Tetragonal HfZr2Fe from first principles

HfZr2Fe was derived from HfTi2Fe (P4/mmm; itself made from CoFe by substitution) by replacing Ti by Zr.

Structure relaxed by LDA in the program VASP. Also run on that structure: r2SCAN (VASP). Relaxed separately: the machine-learned potential PET-OMat-S.

Computing times, on virtual CPUs of a shared server
Method | k-points | One run
LDA (VASP) | 13×13×6 | 71 s on 1 CPU
r2SCAN (VASP) | 13×13×6 | 3.3 min on 1 CPU
PET-OMat-S | n/a | under 1 s on 1 CPU
One run is the wall time to compute the 4-atom cell from scratch, at fixed geometry with those k-points, plus any analysis of its bands, orbitals and charges, which differs between methods.

The density of states is a broadened average over interpolated bands, and can be 20% or more from the value at the Fermi level itself. The properties listed below are for a state with no moment on Fe. The Fermi velocity is from interpolated bands, which at times puts it 10 to 20% too low.

The crystal is tetragonal, P4/mmm (No. 123), with a = 3.144 Å, c = 7.238 Å. Its sites are Zr 2h (1/2, 1/2, 0.212); Fe 1a (0, 0, 0); Hf 1b (0, 0, 1/2).

Property | Method and value
Formation energy (eV/atom) | LDA gives −0.118, PET-OMat-S gives −0.058
Volume per atom (Å³) | LDA gives 17.89, PET-OMat-S gives 19.27
Bulk modulus (GPa) | PET-OMat-S gives 104
Density of states at E_F (states/eV per atom) | LDA gives 1.18, r2SCAN gives 0.97
Mean Fermi velocity (10⁵ m/s) | LDA gives 3.1, r2SCAN gives 3.6

It has no band gap in LDA, and the states at the Fermi level are mainly Fe d and Zr d.

At 0 K, PET-OMat-S finds no imaginary vibration in a supercell of 64 atoms.